Relaxed structures: HfFeNiSi2

In HfFeNiSi2, one Si atom in 10 was replaced by Zn or Sb. All runs used one cell of 25 atoms, in which the atoms and the lattice relaxed.

HfFeNiSi2 (I-4m2), relaxed in r2SCAN (our DFT code):
{"group": "I-4m2", "cell": {"a": 3.712, "c": 9.624}, "sites": [["Fe", "2d", 0, 0.5, 0.75], ["Hf", "2a", 0, 0, 0], ["Ni", "2c", 0, 0.5, 0.25], ["Si", "4e", 0, 0, 0.3794]]}

HfFeNiSi2 (I-4m2), relaxed in SG4 (VASP):
{"group": "I-4m2", "cell": {"a": 3.699, "c": 9.614}, "sites": [["Fe", "2d", 0, 0.5, 0.75], ["Hf", "2a", 0, 0, 0], ["Ni", "2c", 0, 0.5, 0.25], ["Si", "4e", 0, 0, 0.38]]}

Zn substituting for Si in HfFeNiSi2 (I-4m2), 1 in 10, relaxed in r2SCAN (our DFT code):
25
Lattice="1.8637 -5.5995 -4.8016 -1.8637 5.5995 -4.8016 5.5916 1.8666 -4.8016" pbc="T T T"
Ni 5.594 -0.012 -11.976
Fe 3.744 1.862 -11.992
Hf 0.029 0.022 -9.581
Hf 3.728 0 -9.599
Hf 3.757 3.717 -9.601
Si 1.856 -1.878 -8.439
Si 5.586 -1.886 -8.445
Si 1.869 1.886 -8.445
Si 1.864 5.6 -8.398
Ni 3.727 -1.883 -7.252
Fe 1.841 0.004 -7.272
Fe 5.614 -0.003 -7.272
Ni 3.729 1.883 -7.252
Ni 0 1.867 -7.212
Fe 1.847 3.737 -7.19
Si 3.733 -3.7 -5.974
Si 0.027 0.003 -5.968
Si -0.027 3.73 -5.968
Si 3.722 3.7 -5.974
Zn 3.728 0 -5.873
Hf 1.835 -1.888 -4.779
Hf 1.835 1.882 -4.799
Si 0.008 0.012 -3.637
Ni 1.862 0.012 -2.373
Fe 0 1.867 -2.391

Zn substituting for Si in HfFeNiSi2 (I-4m2), 1 in 10, relaxed in PBEsol (our DFT code):
25
Lattice="1.855 -5.5717 -4.8053 -1.855 5.5717 -4.8053 5.5662 1.8576 -4.8053" pbc="T T T"
Ni 5.57 -0.013 -11.983
Fe 3.728 1.856 -11.998
Hf 0.029 0.021 -9.586
Hf 3.711 0 -9.615
Hf 3.74 3.699 -9.607
Si 1.845 -1.869 -8.453
Si 5.562 -1.878 -8.459
Si 1.859 1.878 -8.459
Si 1.856 5.572 -8.402
Ni 3.709 -1.862 -7.258
Fe 1.841 0.004 -7.278
Fe 5.581 -0.004 -7.278
Ni 3.712 1.862 -7.258
Ni 0 1.857 -7.217
Fe 1.838 3.716 -7.193
Si 3.714 -3.677 -5.976
Si 0.031 0.003 -5.969
Si -0.031 3.711 -5.969
Si 3.707 3.677 -5.976
Zn 3.711 0 -5.861
Hf 1.826 -1.879 -4.781
Hf 1.827 1.873 -4.802
Si 0.01 0.012 -3.648
Ni 1.851 0.013 -2.372
Fe 0 1.857 -2.396

Zn substituting for Si in HfFeNiSi2 (I-4m2), 1 in 10, relaxed in SG4 (VASP):
25
Lattice="1.8556 -5.5736 -4.8031 -1.8556 5.5736 -4.8031 5.568 1.8583 -4.8031" pbc="T T T"
Ni 5.572 -0.013 -11.977
Fe 3.729 1.857 -11.993
Hf 0.028 0.021 -9.582
Hf 3.712 0 -9.61
Hf 3.74 3.7 -9.602
Si 1.845 -1.87 -8.452
Si 5.564 -1.878 -8.458
Si 1.86 1.879 -8.458
Si 1.856 5.574 -8.4
Ni 3.71 -1.864 -7.256
Fe 1.84 0.004 -7.275
Fe 5.584 -0.004 -7.275
Ni 3.714 1.865 -7.256
Ni 0 1.858 -7.214
Fe 1.839 3.717 -7.19
Si 3.716 -3.679 -5.97
Si 0.031 0.003 -5.963
Si -0.03 3.712 -5.963
Si 3.708 3.679 -5.97
Zn 3.712 0 -5.861
Hf 1.827 -1.879 -4.779
Hf 1.828 1.874 -4.799
Si 0.011 0.012 -3.649
Ni 1.852 0.013 -2.371
Fe 0 1.858 -2.395

Sb substituting for Si in HfFeNiSi2 (I-4m2), 1 in 10, relaxed in r2SCAN (our DFT code):
25
Lattice="1.8705 -5.604 -4.9 -1.8705 5.604 -4.9 5.6107 1.8677 -4.9" pbc="T T T"
Ni 5.629 -0.008 -12.192
Fe 3.745 1.89 -12.194
Hf 3.741 0 -9.835
Hf 0.065 0.059 -9.741
Hf 3.801 3.687 -9.748
Si 1.824 -1.881 -8.646
Si 5.629 -1.914 -8.647
Si 1.852 1.914 -8.647
Si 1.87 5.604 -8.42
Ni 3.732 -1.926 -7.489
Fe 1.806 0.011 -7.478
Fe 5.675 -0.012 -7.478
Ni 3.749 1.926 -7.489
Ni 0 1.868 -7.356
Fe 1.866 3.714 -7.294
Si 3.725 -3.699 -6.085
Si 0.031 0.014 -6.083
Si -0.031 3.721 -6.083
Si 3.756 3.699 -6.085
Sb 3.741 0 -6.018
Hf 1.806 -1.927 -4.841
Hf 1.809 1.917 -4.848
Si 0.046 0.013 -3.746
Fe 0 1.868 -2.465
Ni 1.852 0.007 -2.392

Sb substituting for Si in HfFeNiSi2 (I-4m2), 1 in 10, relaxed in PBEsol (our DFT code):
25
Lattice="1.8638 -5.5849 -4.8908 -1.8638 5.5849 -4.8908 5.5905 1.8613 -4.8908" pbc="T T T"
Ni 5.611 -0.009 -12.165
Fe 3.732 1.886 -12.17
Hf 3.727 0 -9.817
Hf 0.058 0.053 -9.727
Hf 3.781 3.678 -9.732
Si 1.815 -1.875 -8.632
Si 5.611 -1.907 -8.634
Si 1.843 1.907 -8.634
Si 1.863 5.585 -8.404
Ni 3.718 -1.918 -7.478
Fe 1.801 0.012 -7.463
Fe 5.653 -0.012 -7.463
Ni 3.736 1.917 -7.478
Ni 0 1.862 -7.341
Fe 1.858 3.698 -7.279
Si 3.711 -3.683 -6.072
Si 0.032 0.015 -6.069
Si -0.032 3.708 -6.069
Si 3.744 3.683 -6.072
Sb 3.727 0 -6.004
Hf 1.805 -1.915 -4.836
Hf 1.809 1.907 -4.841
Si 0.048 0.013 -3.741
Fe 0 1.862 -2.461
Ni 1.843 0.008 -2.383

Sb substituting for Si in HfFeNiSi2 (I-4m2), 1 in 10, relaxed in SG4 (VASP):
25
Lattice="1.8638 -5.5853 -4.8898 -1.8638 5.5853 -4.8898 5.5903 1.8614 -4.8898" pbc="T T T"
Ni 5.611 -0.009 -12.162
Fe 3.732 1.886 -12.167
Hf 3.727 0 -9.813
Hf 0.057 0.051 -9.725
Hf 3.78 3.679 -9.73
Si 1.815 -1.875 -8.633
Si 5.611 -1.907 -8.634
Si 1.843 1.907 -8.634
Si 1.863 5.585 -8.407
Ni 3.718 -1.919 -7.476
Fe 1.801 0.012 -7.461
Fe 5.653 -0.012 -7.461
Ni 3.736 1.919 -7.476
Ni 0 1.862 -7.339
Fe 1.858 3.699 -7.277
Si 3.711 -3.684 -6.066
Si 0.032 0.015 -6.064
Si -0.032 3.709 -6.064
Si 3.743 3.683 -6.066
Sb 3.727 0 -6.008
Hf 1.807 -1.913 -4.835
Hf 1.81 1.906 -4.84
Si 0.048 0.014 -3.743
Fe 0 1.862 -2.46
Ni 1.843 0.009 -2.383
